Relaxed structures: ScInN2

In ScInN2, every In atom was replaced by Al or Ga. Each began in the structure of ScInN2, and the atoms and the lattice relaxed within its symmetry.

ScInN2 (P4/nmm), relaxed in SOGGA11 (VASP):
{"group": "P4/nmm", "origin": 2, "cell": {"a": 3.248, "c": 9.194}, "sites": [["In", "2c", 0.25, 0.25, 0.128], ["N", "2c", 0.25, 0.25, 0.3824], ["N", "2c", 0.25, 0.25, 0.8723], ["Sc", "2c", 0.25, 0.25, 0.6221]]}

ScInN2 (P4/nmm), relaxed in M06-SX (VASP):
{"group": "P4/nmm", "origin": 2, "cell": {"a": 3.238, "c": 9.153}, "sites": [["In", "2c", 0.25, 0.25, 0.1268], ["N", "2c", 0.25, 0.25, 0.3813], ["N", "2c", 0.25, 0.25, 0.8728], ["Sc", "2c", 0.25, 0.25, 0.6234]]}

ScAlN2 (P4/nmm), relaxed in SOGGA11 (VASP):
{"group": "P4/nmm", "origin": 2, "cell": {"a": 3.075, "c": 8.443}, "sites": [["Al", "2c", 0.25, 0.25, 0.1171], ["N", "2c", 0.25, 0.25, 0.3603], ["N", "2c", 0.25, 0.25, 0.889], ["Sc", "2c", 0.25, 0.25, 0.6361]]}

ScAlN2 (P4/nmm), relaxed in M06-SX (VASP):
{"group": "P4/nmm", "origin": 2, "cell": {"a": 3.078, "c": 8.421}, "sites": [["Al", "2c", 0.25, 0.25, 0.1167], ["N", "2c", 0.25, 0.25, 0.3596], ["N", "2c", 0.25, 0.25, 0.8897], ["Sc", "2c", 0.25, 0.25, 0.6377]]}

ScGaN2 (P4/nmm), unstable to distortion according to a learned potential, relaxed in SOGGA11 (VASP):
{"group": "P4/nmm", "origin": 2, "cell": {"a": 3.133, "c": 8.565}, "sites": [["Ga", "2c", 0.25, 0.25, 0.1206], ["N", "2c", 0.25, 0.25, 0.3678], ["N", "2c", 0.25, 0.25, 0.8867], ["Sc", "2c", 0.25, 0.25, 0.6347]]}

ScGaN2 (P4/nmm), unstable to distortion according to a learned potential, relaxed in M06-SX (VASP):
{"group": "P4/nmm", "origin": 2, "cell": {"a": 3.149, "c": 8.492}, "sites": [["Ga", "2c", 0.25, 0.25, 0.1191], ["N", "2c", 0.25, 0.25, 0.3665], ["N", "2c", 0.25, 0.25, 0.8876], ["Sc", "2c", 0.25, 0.25, 0.6365]]}

ScGaN2 (P4/nmm), held on the lattice of ScInN2, relaxed in r2SCAN (VASP):
{"group": "P4/nmm", "origin": 2, "cell": {"a": 3.245, "c": 9.184}, "sites": [["Ga", "2c", 0.25, 0.25, 0.1141], ["N", "2c", 0.25, 0.25, 0.3544], ["N", "2c", 0.25, 0.25, 0.8908], ["Sc", "2c", 0.25, 0.25, 0.6497]]}

ScGaN2 (P4/nmm), held on the lattice of ScInN2, relaxed in PBEsol (Quantum ESPRESSO):
{"group": "P4/nmm", "origin": 2, "cell": {"a": 3.222, "c": 9.125}, "sites": [["Ga", "2c", 0.25, 0.25, 0.1158], ["N", "2c", 0.25, 0.25, 0.3646], ["N", "2c", 0.25, 0.25, 0.8878], ["Sc", "2c", 0.25, 0.25, 0.6399]]}

ScGaN2 (P4/nmm), held on the lattice of ScInN2, relaxed in SOGGA11 (VASP):
{"group": "P4/nmm", "origin": 2, "cell": {"a": 3.248, "c": 9.193}, "sites": [["Ga", "2c", 0.25, 0.25, 0.1141], ["N", "2c", 0.25, 0.25, 0.3497], ["N", "2c", 0.25, 0.25, 0.8918], ["Sc", "2c", 0.25, 0.25, 0.6525]]}

ScGaN2 (P4/nmm), held on the lattice of ScInN2, relaxed in LDA (GPAW):
{"group": "P4/nmm", "origin": 2, "cell": {"a": 3.193, "c": 9.039}, "sites": [["Ga", "2c", 0.25, 0.25, 0.1171], ["N", "2c", 0.25, 0.25, 0.3671], ["N", "2c", 0.25, 0.25, 0.8862], ["Sc", "2c", 0.25, 0.25, 0.6372]]}

ScGaN2 (P4/nmm), held on the lattice of ScInN2, relaxed in HSE06 (VASP):
{"group": "P4/nmm", "origin": 2, "cell": {"a": 3.234, "c": 9.146}, "sites": [["Ga", "2c", 0.25, 0.25, 0.1136], ["N", "2c", 0.25, 0.25, 0.3524], ["N", "2c", 0.25, 0.25, 0.8912], ["Sc", "2c", 0.25, 0.25, 0.6516]]}

ScGaN2 (P4/nmm), held on the lattice of ScInN2, relaxed in M06-SX (VASP):
{"group": "P4/nmm", "origin": 2, "cell": {"a": 3.238, "c": 9.155}, "sites": [["Ga", "2c", 0.25, 0.25, 0.1128], ["N", "2c", 0.25, 0.25, 0.3531], ["N", "2c", 0.25, 0.25, 0.8917], ["Sc", "2c", 0.25, 0.25, 0.6516]]}
